Relaxed structures: TaNbTe5

Hydrostatic pressure was applied to TaNbTe5. The atoms and the lattice relaxed at each pressure.

TaNbTe5 (Pm), at 2 GPa, relaxed in PBE (VASP):
{"group": "Pm", "cell": {"a": 5.461, "b": 5.5, "c": 8.477, "beta": 107.74}, "sites": [["Nb", "1a", 0.113, 0, 0.8258], ["Ta", "1a", 0.8893, 0, 0.1764], ["Te", "1a", 0.0003, 0, 0.4999], ["Te", "1a", 0.3778, 0, 0.1717], ["Te", "1a", 0.6241, 0, 0.8313], ["Te", "1b", 0.1231, 0.5, 0.8707], ["Te", "1b", 0.8724, 0.5, 0.1242]]}

TaNbTe5 (Pm), at 4 GPa, relaxed in PBE (VASP):
{"group": "Pm", "cell": {"a": 5.384, "b": 5.432, "c": 8.332, "beta": 107.87}, "sites": [["Nb", "1a", 0.1366, 0, 0.8312], ["Ta", "1a", 0.8652, 0, 0.1713], ["Te", "1a", 0.0008, 0, 0.5002], ["Te", "1a", 0.3677, 0, 0.1869], ["Te", "1a", 0.6344, 0, 0.8165], ["Te", "1b", 0.1622, 0.5, 0.887], ["Te", "1b", 0.8331, 0.5, 0.107]]}

TaNbTe5 (Pm), at 6 GPa, relaxed in PBE (VASP):
{"group": "Pm", "cell": {"a": 5.346, "b": 5.398, "c": 8.084, "beta": 109.15}, "sites": [["Nb", "1a", 0.1738, 0, 0.8436], ["Ta", "1a", 0.827, 0, 0.158], ["Te", "1a", 0.0002, 0, 0.5003], ["Te", "1a", 0.3533, 0, 0.2103], ["Te", "1a", 0.6485, 0, 0.7931], ["Te", "1b", 0.1995, 0.5, 0.8987], ["Te", "1b", 0.7977, 0.5, 0.096]]}

TaNbTe5 (Pm), at 8 GPa, relaxed in PBE (VASP):
{"group": "Pm", "cell": {"a": 5.378, "b": 5.391, "c": 7.519, "beta": 108.38}, "sites": [["Nb", "1a", 0.6828, 0, 0.8618], ["Ta", "1a", 0.3172, 0, 0.1394], ["Te", "1a", 0.1301, 0, 0.7526], ["Te", "1a", 0.501, 0, 0.5006], ["Te", "1a", 0.8716, 0, 0.2505], ["Te", "1b", 0.2907, 0.5, 0.0935], ["Te", "1b", 0.7066, 0.5, 0.9016]]}
